Relaxed structures: SrMnP

In SrMnP at 4.5 GPa, every P atom was replaced by As or Sb. Each began in the structure of SrMnP, and the atoms and the lattice relaxed at 4.5 GPa within its symmetry.

SrMnP (P4/nmm), at 4.5 GPa, spin-polarized, relaxed in LDA (SIESTA):
{"group": "P4/nmm", "origin": 2, "cell": {"a": 3.695, "c": 8.322}, "sites": [["Mn", "2a", 0.25, 0.75, 0], ["P", "2c", 0.25, 0.25, 0.1526], ["Sr", "2c", 0.25, 0.25, 0.679]]}

SrMnAs (P4/nmm), at 4.5 GPa, spin-polarized, relaxed in PBEsol (our DFT code):
{"group": "P4/nmm", "origin": 2, "cell": {"a": 3.852, "c": 8.14}, "sites": [["As", "2c", 0.25, 0.25, 0.1748], ["Mn", "2a", 0.25, 0.75, 0], ["Sr", "2c", 0.25, 0.25, 0.6724]]}

SrMnAs (P4/nmm), at 4.5 GPa, spin-polarized, relaxed in HSE06 (our DFT code) (doubtful):
{"group": "P4/nmm", "origin": 2, "cell": {"a": 4.164, "c": 7.717}, "sites": [["As", "2c", 0.25, 0.25, 0.2212], ["Mn", "2a", 0.25, 0.75, 0], ["Sr", "2c", 0.25, 0.25, 0.6578]]}

SrMnSb (P4/nmm), at 4.5 GPa, spin-polarized, relaxed in PBEsol (our DFT code):
{"group": "P4/nmm", "origin": 2, "cell": {"a": 4.406, "c": 7.315}, "sites": [["Mn", "2a", 0.25, 0.75, 0], ["Sb", "2c", 0.25, 0.25, 0.2119], ["Sr", "2c", 0.25, 0.25, 0.6694]]}

SrMnSb (P4/nmm), at 4.5 GPa, spin-polarized, relaxed in r2SCAN (our DFT code):
{"group": "P4/nmm", "origin": 2, "cell": {"a": 4.405, "c": 7.811}, "sites": [["Mn", "2a", 0.25, 0.75, 0], ["Sb", "2c", 0.25, 0.25, 0.223], ["Sr", "2c", 0.25, 0.25, 0.6605]]}

SrMnSb (P4/nmm), at 4.5 GPa, spin-polarized, relaxed in HSE06 (our DFT code):
{"group": "P4/nmm", "origin": 2, "cell": {"a": 4.415, "c": 7.895}, "sites": [["Mn", "2a", 0.25, 0.75, 0], ["Sb", "2c", 0.25, 0.25, 0.2261], ["Sr", "2c", 0.25, 0.25, 0.6573]]}

SrMnSb (P4/nmm), at 4.5 GPa, spin-polarized, relaxed in LDA (SIESTA):
{"group": "P4/nmm", "origin": 2, "cell": {"a": 4.359, "c": 7.278}, "sites": [["Mn", "2a", 0.25, 0.75, 0], ["Sb", "2c", 0.25, 0.25, 0.2129], ["Sr", "2c", 0.25, 0.25, 0.6685]]}
